Relaxed structures: SnSi7Ge8

The amount of Bi in SnSi7Ge8 was varied, by putting it in place of one Si atom (site 1 of 3) in cells of 32 and 16 atoms. In each cell the atoms and the lattice relaxed.

SnSi7Ge8 (P3m1), relaxed in PBEsol (VASP):
{"group": "P3m1", "cell": {"a": 7.896, "c": 6.516}, "sites": [["Ge", "1a", 0, 0, 0.5035], ["Ge", "1b", "1/3", "2/3", 0.971], ["Ge", "3d", 0.3323, 0.1661, 0.0039], ["Ge", "3d", 0.5095, 0.019, 0.5058], ["Si", "1a", 0, 0, 0.8768], ["Si", "3d", 0.333, 0.1665, 0.3756], ["Si", "3d", 0.5028, 0.0056, 0.8742], ["Sn", "1b", "1/3", "2/3", 0.3704]]}

SnSi7Ge8 (P3m1), relaxed in LDA (GPAW):
{"group": "P3m1", "cell": {"a": 7.853, "c": 6.481}, "sites": [["Ge", "1a", 0, 0, 0.5033], ["Ge", "1b", "1/3", "2/3", 0.9727], ["Ge", "3d", 0.3323, 0.1661, 0.0036], ["Ge", "3d", 0.509, 0.0181, 0.5056], ["Si", "1a", 0, 0, 0.8766], ["Si", "3d", 0.3329, 0.1665, 0.3754], ["Si", "3d", 0.5027, 0.0053, 0.8742], ["Sn", "1b", "1/3", "2/3", 0.3707]]}

SnSi7Ge8 (P3m1), relaxed in r2SCAN-L (VASP):
{"group": "P3m1", "cell": {"a": 7.924, "c": 6.536}, "sites": [["Ge", "1a", 0, 0, 0.5032], ["Ge", "1b", "1/3", "2/3", 0.9727], ["Ge", "3d", 0.3324, 0.1662, 0.0034], ["Ge", "3d", 0.5096, 0.0191, 0.5055], ["Si", "1a", 0, 0, 0.8768], ["Si", "3d", 0.3333, 0.1666, 0.3756], ["Si", "3d", 0.5026, 0.0053, 0.874], ["Sn", "1b", "1/3", "2/3", 0.3719]]}

SnSi7Ge8 (P3m1), relaxed in HSE06 (VASP):
{"group": "P3m1", "cell": {"a": 7.911, "c": 6.529}, "sites": [["Ge", "1a", 0, 0, 0.5035], ["Ge", "1b", "1/3", "2/3", 0.9717], ["Ge", "3d", 0.3326, 0.1663, 0.0037], ["Ge", "3d", 0.5092, 0.0184, 0.5056], ["Si", "1a", 0, 0, 0.8772], ["Si", "3d", 0.3332, 0.1666, 0.3758], ["Si", "3d", 0.5027, 0.0054, 0.8739], ["Sn", "1b", "1/3", "2/3", 0.3704]]}

Bi substituting for Si (site 1 of 3) in SnSi7Ge8 (P3m1), 7.14% Bi, relaxed in r2SCAN (VASP):
{"group": "P3m1", "cell": {"a": 7.999, "c": 13.134}, "sites": [["Bi", "1a", 0, 0, 0.4377], ["Ge", "1a", 0, 0, 0.23], ["Ge", "1a", 0, 0, 0.7503], ["Ge", "1b", "1/3", "2/3", 0.4861], ["Ge", "1b", "1/3", "2/3", 0.9879], ["Ge", "3d", 0.3347, 0.1674, 0.9987], ["Ge", "3d", 0.3656, 0.1828, 0.5097], ["Ge", "3d", 0.508, 0.016, 0.7548], ["Ge", "3d", 0.5099, 0.0197, 0.2522], ["Si", "1a", 0, 0, 0.9385], ["Si", "3d", 0.3376, 0.1688, 0.6927], ["Si", "3d", 0.3392, 0.1696, 0.184], ["Si", "3d", 0.5017, 0.0033, 0.9374], ["Si", "3d", 0.5025, 0.0051, 0.4363], ["Sn", "1b", "1/3", "2/3", 0.1874], ["Sn", "1b", "1/3", "2/3", 0.6854]]}

Bi substituting for Si (site 1 of 3) in SnSi7Ge8 (P3m1), 7.14% Bi, relaxed in PBEsol (VASP):
{"group": "P3m1", "cell": {"a": 7.992, "c": 13.09}, "sites": [["Bi", "1a", 0, 0, 0.4373], ["Ge", "1a", 0, 0, 0.2289], ["Ge", "1a", 0, 0, 0.7509], ["Ge", "1b", "1/3", "2/3", 0.4853], ["Ge", "1b", "1/3", "2/3", 0.9878], ["Ge", "3d", 0.335, 0.1675, 0.9985], ["Ge", "3d", 0.3657, 0.1828, 0.5097], ["Ge", "3d", 0.508, 0.016, 0.7547], ["Ge", "3d", 0.51, 0.0199, 0.252], ["Si", "1a", 0, 0, 0.9394], ["Si", "3d", 0.3369, 0.1684, 0.6931], ["Si", "3d", 0.3396, 0.1698, 0.1838], ["Si", "3d", 0.5016, 0.0032, 0.9378], ["Si", "3d", 0.5024, 0.0047, 0.4362], ["Sn", "1b", "1/3", "2/3", 0.1878], ["Sn", "1b", "1/3", "2/3", 0.6851]]}

Bi substituting for Si (site 1 of 3) in SnSi7Ge8 (P3m1), 7.14% Bi, relaxed in LDA (GPAW):
{"group": "P3m1", "cell": {"a": 7.944, "c": 13.015}, "sites": [["Bi", "1a", 0, 0, 0.4375], ["Ge", "1a", 0, 0, 0.2299], ["Ge", "1a", 0, 0, 0.7507], ["Ge", "1b", "1/3", "2/3", 0.4864], ["Ge", "1b", "1/3", "2/3", 0.9883], ["Ge", "3d", 0.3347, 0.1673, 0.9986], ["Ge", "3d", 0.3649, 0.1825, 0.5094], ["Ge", "3d", 0.5076, 0.0153, 0.7546], ["Ge", "3d", 0.5094, 0.0189, 0.2517], ["Si", "1a", 0, 0, 0.9391], ["Si", "3d", 0.3367, 0.1684, 0.6929], ["Si", "3d", 0.3393, 0.1696, 0.1839], ["Si", "3d", 0.5016, 0.0032, 0.9378], ["Si", "3d", 0.5021, 0.0042, 0.4361], ["Sn", "1b", "1/3", "2/3", 0.1875], ["Sn", "1b", "1/3", "2/3", 0.6855]]}

Bi substituting for Si (site 1 of 3) in SnSi7Ge8 (P3m1), 7.14% Bi, relaxed in r2SCAN-L (VASP):
{"group": "P3m1", "cell": {"a": 8.026, "c": 13.153}, "sites": [["Bi", "1a", 0, 0, 0.4375], ["Ge", "1a", 0, 0, 0.2295], ["Ge", "1a", 0, 0, 0.7505], ["Ge", "1b", "1/3", "2/3", 0.4862], ["Ge", "1b", "1/3", "2/3", 0.9862], ["Ge", "3d", 0.3344, 0.1672, 0.9996], ["Ge", "3d", 0.3656, 0.1828, 0.509], ["Ge", "3d", 0.5086, 0.0173, 0.7555], ["Ge", "3d", 0.5097, 0.0195, 0.2514], ["Si", "1a", 0, 0, 0.939], ["Si", "3d", 0.3379, 0.1689, 0.6925], ["Si", "3d", 0.3394, 0.1697, 0.1844], ["Si", "3d", 0.5021, 0.0042, 0.938], ["Si", "3d", 0.5024, 0.0048, 0.4358], ["Sn", "1b", "1/3", "2/3", 0.1862], ["Sn", "1b", "1/3", "2/3", 0.6864]]}

Bi substituting for Si (site 1 of 3) in SnSi7Ge8 (P3m1), 7.14% Bi, relaxed in HSE06 (VASP):
{"group": "P3m1", "cell": {"a": 7.996, "c": 13.131}, "sites": [["Bi", "1a", 0, 0, 0.4402], ["Ge", "1a", 0, 0, 0.2326], ["Ge", "1a", 0, 0, 0.7491], ["Ge", "1b", "1/3", "2/3", 0.4852], ["Ge", "1b", "1/3", "2/3", 0.9887], ["Ge", "3d", 0.3342, 0.1671, 0.9988], ["Ge", "3d", 0.368, 0.184, 0.5093], ["Ge", "3d", 0.5077, 0.0155, 0.7546], ["Ge", "3d", 0.5101, 0.0202, 0.252], ["Si", "1a", 0, 0, 0.9377], ["Si", "3d", 0.3376, 0.1688, 0.1841], ["Si", "3d", 0.3386, 0.1693, 0.6921], ["Si", "3d", 0.5016, 0.0031, 0.9375], ["Si", "3d", 0.5026, 0.0052, 0.4361], ["Sn", "1b", "1/3", "2/3", 0.1883], ["Sn", "1b", "1/3", "2/3", 0.6846]]}

Bi substituting for Si (site 1 of 3) in SnSi7Ge8 (P3m1), 14.3% Bi, relaxed in r2SCAN (VASP):
{"group": "P3m1", "cell": {"a": 8.083, "c": 6.603}, "sites": [["Bi", "1a", 0, 0, 0.8777], ["Ge", "1a", 0, 0, 0.458], ["Ge", "1c", "2/3", "1/3", 0.9759], ["Ge", "3d", 0.0178, 0.5089, 0.5081], ["Ge", "3d", 0.185, 0.3699, 0.013], ["Si", "3d", 0.0036, 0.5018, 0.8732], ["Si", "3d", 0.1715, 0.3431, 0.3766], ["Sn", "1c", "2/3", "1/3", 0.3755]]}

Bi substituting for Si (site 1 of 3) in SnSi7Ge8 (P3m1), 14.3% Bi, relaxed in PBEsol (VASP):
{"group": "P3m1", "cell": {"a": 8.07, "c": 6.583}, "sites": [["Bi", "1a", 0, 0, 0.8784], ["Ge", "1a", 0, 0, 0.4575], ["Ge", "1c", "2/3", "1/3", 0.9754], ["Ge", "3d", 0.0177, 0.5089, 0.5077], ["Ge", "3d", 0.1852, 0.3705, 0.0131], ["Si", "3d", 0.0026, 0.5013, 0.873], ["Si", "3d", 0.1714, 0.3427, 0.3772], ["Sn", "1c", "2/3", "1/3", 0.3755]]}

Bi substituting for Si (site 1 of 3) in SnSi7Ge8 (P3m1), 14.3% Bi, relaxed in LDA (GPAW):
{"group": "P3m1", "cell": {"a": 8.02, "c": 6.543}, "sites": [["Bi", "1a", 0, 0, 0.8782], ["Ge", "1a", 0, 0, 0.4588], ["Ge", "1c", "2/3", "1/3", 0.9767], ["Ge", "3d", 0.0168, 0.5084, 0.5073], ["Ge", "3d", 0.1847, 0.3694, 0.0126], ["Si", "3d", 0.0022, 0.5011, 0.8731], ["Si", "3d", 0.1712, 0.3424, 0.3773], ["Sn", "1c", "2/3", "1/3", 0.3755]]}

Bi substituting for Si (site 1 of 3) in SnSi7Ge8 (P3m1), 14.3% Bi, relaxed in r2SCAN-L (VASP):
{"group": "P3m1", "cell": {"a": 8.116, "c": 6.619}, "sites": [["Bi", "1a", 0, 0, 0.88], ["Ge", "1a", 0, 0, 0.4586], ["Ge", "1c", "2/3", "1/3", 0.9738], ["Ge", "3d", 0.0181, 0.5091, 0.5075], ["Ge", "3d", 0.186, 0.372, 0.0139], ["Si", "3d", 0.0039, 0.502, 0.8727], ["Si", "3d", 0.1716, 0.3433, 0.3769], ["Sn", "1c", "2/3", "1/3", 0.3746]]}

Bi substituting for Si (site 1 of 3) in SnSi7Ge8 (P3m1), 14.3% Bi, relaxed in HSE06 (VASP):
{"group": "P3m1", "cell": {"a": 8.084, "c": 6.595}, "sites": [["Bi", "1a", 0, 0, 0.8788], ["Ge", "1a", 0, 0, 0.4592], ["Ge", "1c", "2/3", "1/3", 0.9761], ["Ge", "3d", 0.0178, 0.5089, 0.5076], ["Ge", "3d", 0.1849, 0.3697, 0.0125], ["Si", "3d", 0.0034, 0.5017, 0.8731], ["Si", "3d", 0.1715, 0.343, 0.3767], ["Sn", "1c", "2/3", "1/3", 0.376]]}
